Relaxed structures: La4ZnCd2HgSi4

Hydrostatic pressure was applied to La4ZnCd2HgSi4. The atoms and the lattice relaxed at each pressure.

La4ZnCd2HgSi4 (C2), relaxed in r2SCAN (VASP):
{"group": "C2", "cell": {"a": 6.203, "b": 15.262, "c": 6.199, "beta": 91.12}, "sites": [["Cd", "4c", 0.2436, 0.3333, 0.7506], ["Hg", "2b", 0, 0.0834, 0.5], ["La", "2a", 0, 0.0025, 0], ["La", "2b", 0, 0.5028, 0.5], ["La", "4c", 0.2479, 0.7468, 0.7492], ["Si", "2a", 0, 0.4244, 0], ["Si", "2b", 0, 0.9155, 0.5], ["Si", "4c", 0.2386, 0.6645, 0.2382], ["Zn", "2a", 0, 0.5819, 0]]}

La4ZnCd2HgSi4 (C2), at 1.5 GPa, relaxed in r2SCAN (VASP):
{"group": "C2", "cell": {"a": 6.159, "b": 15.181, "c": 6.156, "beta": 91.1}, "sites": [["Cd", "4c", 0.2439, 0.8332, 0.2506], ["Hg", "2a", 0, 0.5835, 0], ["La", "2a", 0, 0.0026, 0], ["La", "2b", 0, 0.5023, 0.5], ["La", "4c", 0.2482, 0.2469, 0.2495], ["Si", "2a", 0, 0.4156, 0], ["Si", "2b", 0, 0.9244, 0.5], ["Si", "4c", 0.2387, 0.1646, 0.7379], ["Zn", "2b", 0, 0.0819, 0.5]]}

La4ZnCd2HgSi4 (C2), at 1.5 GPa, relaxed in PBEsol (VASP):
{"group": "C2", "cell": {"a": 6.076, "b": 15.074, "c": 6.073, "beta": 91.19}, "sites": [["Cd", "4c", 0.2447, 0.8333, 0.2516], ["Hg", "2a", 0, 0.5836, 0], ["La", "2a", 0, 0.0026, 0], ["La", "2b", 0, 0.5023, 0.5], ["La", "4c", 0.2482, 0.2465, 0.2494], ["Si", "2a", 0, 0.4157, 0], ["Si", "2b", 0, 0.9243, 0.5], ["Si", "4c", 0.239, 0.1648, 0.7383], ["Zn", "2b", 0, 0.0819, 0.5]]}

La4ZnCd2HgSi4 (C2), at 3 GPa, relaxed in r2SCAN (VASP):
{"group": "C2", "cell": {"a": 6.121, "b": 15.109, "c": 6.118, "beta": 91.15}, "sites": [["Cd", "4c", 0.2435, 0.3332, 0.7504], ["Hg", "2b", 0, 0.0835, 0.5], ["La", "2a", 0, 0.0022, 0], ["La", "2b", 0, 0.5027, 0.5], ["La", "4c", 0.2481, 0.7468, 0.7495], ["Si", "2a", 0, 0.4244, 0], ["Si", "2b", 0, 0.9155, 0.5], ["Si", "4c", 0.2389, 0.6646, 0.2378], ["Zn", "2a", 0, 0.5819, 0]]}

La4ZnCd2HgSi4 (C2), at 3 GPa, relaxed in PBEsol (VASP):
{"group": "C2", "cell": {"a": 6.039, "b": 15.005, "c": 6.036, "beta": 91.24}, "sites": [["Cd", "4c", 0.2448, 0.8333, 0.2517], ["Hg", "2a", 0, 0.5836, 0], ["La", "2a", 0, 0.0026, 0], ["La", "2b", 0, 0.5023, 0.5], ["La", "4c", 0.2484, 0.2465, 0.2494], ["Si", "2a", 0, 0.4157, 0], ["Si", "2b", 0, 0.9243, 0.5], ["Si", "4c", 0.2389, 0.1649, 0.7382], ["Zn", "2b", 0, 0.0819, 0.5]]}

La4ZnCd2HgSi4 (C2), at 4.5 GPa, relaxed in r2SCAN (VASP):
{"group": "C2", "cell": {"a": 6.085, "b": 15.043, "c": 6.081, "beta": 91.18}, "sites": [["Cd", "4c", 0.2425, 0.8332, 0.2493], ["Hg", "2a", 0, 0.5836, 0], ["La", "2a", 0, 0.0028, 0], ["La", "2b", 0, 0.5017, 0.5], ["La", "4c", 0.2478, 0.2469, 0.2501], ["Si", "2a", 0, 0.4156, 0], ["Si", "2b", 0, 0.9244, 0.5], ["Si", "4c", 0.239, 0.1646, 0.7378], ["Zn", "2b", 0, 0.0819, 0.5]]}

La4ZnCd2HgSi4 (C2), at 4.5 GPa, relaxed in PBEsol (VASP):
{"group": "C2", "cell": {"a": 6.004, "b": 14.942, "c": 6.001, "beta": 91.27}, "sites": [["Cd", "4c", 0.245, 0.3333, 0.7518], ["Hg", "2b", 0, 0.0836, 0.5], ["La", "2a", 0, 0.0022, 0], ["La", "2b", 0, 0.5027, 0.5], ["La", "4c", 0.2486, 0.7465, 0.7495], ["Si", "2a", 0, 0.4243, 0], ["Si", "2b", 0, 0.9157, 0.5], ["Si", "4c", 0.2388, 0.6649, 0.2382], ["Zn", "2a", 0, 0.5818, 0]]}

La4ZnCd2HgSi4 (C2), at 6 GPa, relaxed in r2SCAN (VASP):
{"group": "C2", "cell": {"a": 6.053, "b": 14.979, "c": 6.05, "beta": 91.23}, "sites": [["Cd", "4c", 0.2434, 0.3332, 0.7502], ["Hg", "2b", 0, 0.0836, 0.5], ["La", "2a", 0, 0.0021, 0], ["La", "2b", 0, 0.5027, 0.5], ["La", "4c", 0.2483, 0.7469, 0.7497], ["Si", "2a", 0, 0.4244, 0], ["Si", "2b", 0, 0.9156, 0.5], ["Si", "4c", 0.2387, 0.6647, 0.2378], ["Zn", "2a", 0, 0.5818, 0]]}

La4ZnCd2HgSi4 (C2), at 6 GPa, relaxed in PBEsol (VASP):
{"group": "C2", "cell": {"a": 5.972, "b": 14.882, "c": 5.97, "beta": 91.31}, "sites": [["Cd", "4c", 0.2451, 0.8333, 0.2521], ["Hg", "2a", 0, 0.5836, 0], ["La", "2a", 0, 0.0026, 0], ["La", "2b", 0, 0.5023, 0.5], ["La", "4c", 0.2488, 0.2464, 0.2494], ["Si", "2a", 0, 0.4157, 0], ["Si", "2b", 0, 0.9242, 0.5], ["Si", "4c", 0.2387, 0.165, 0.7381], ["Zn", "2b", 0, 0.0817, 0.5]]}
